Relaxed structures: Rb4GaI5

In Rb4GaI5, every Rb atom was replaced by Na, K or Cs. Each began in the structure of Rb4GaI5, and the atoms and the lattice relaxed within its symmetry.

Na4GaI5 (I4/m), relaxed in PBEsol:
{"group": "I4/m", "cell": {"a": 10.148, "c": 6.421}, "sites": [["Ga", "2b", 0, 0, 0.5], ["I", "2a", 0, 0, 0], ["I", "8h", 0.1009, 0.3023, 0.5], ["Na", "8h", 0.1016, 0.2997, 0]]}

K4GaI5 (I4), held on the lattice of Rb4GaI5, relaxed in r2SCAN:
{"group": "I4", "cell": {"a": 11.458, "c": 7.345}, "sites": [["Ga", "2a", 0, 0, 0.4738], ["I", "2a", 0, 0, 0.0637], ["I", "8c", 0.0974, 0.2936, 0.4996], ["K", "8c", 0.1001, 0.3006, 0.0014]]}

K4GaI5 (I4), held on the lattice of Rb4GaI5, relaxed in PBEsol:
{"group": "I4", "cell": {"a": 11.25, "c": 7.225}, "sites": [["Ga", "2a", 0, 0, 0.4796], ["I", "2a", 0, 0, 0.0582], ["I", "8c", 0.0946, 0.2884, 0.4997], ["K", "8c", 0.0987, 0.2992, 0.0011]]}
